Relaxed structures: AlBNP

In AlBNP, every Al atom was replaced by Ga or In. Each began in the structure of AlBNP, and the atoms and the lattice relaxed within its symmetry.

GaBNP (R3m), relaxed in PBE+D3(BJ) (VASP):
{"group": "R3m", "cell": {"a": 3.196, "c": 15.932}, "sites": [["B", "3a", 0, 0, 0.9519], ["Ga", "3a", 0, 0, 0.427], ["N", "3a", 0, 0, 0.0499], ["P", "3a", 0, 0, 0.5739]]}

InBNP (R3m), relaxed in PBE+D3(BJ) (VASP):
{"group": "R3m", "cell": {"a": 3.362, "c": 16.91}, "sites": [["B", "3a", 0, 0, 0.9524], ["In", "3a", 0, 0, 0.4297], ["N", "3a", 0, 0, 0.0424], ["P", "3a", 0, 0, 0.5782]]}

GaBNP (R3m), held on the lattice of AlBNP, relaxed in PBE+D3(BJ) (VASP):
{"group": "R3m", "cell": {"a": 3.152, "c": 15.845}, "sites": [["B", "3a", 0, 0, 0.9518], ["Ga", "3a", 0, 0, 0.4274], ["N", "3a", 0, 0, 0.0499], ["P", "3a", 0, 0, 0.5736]]}
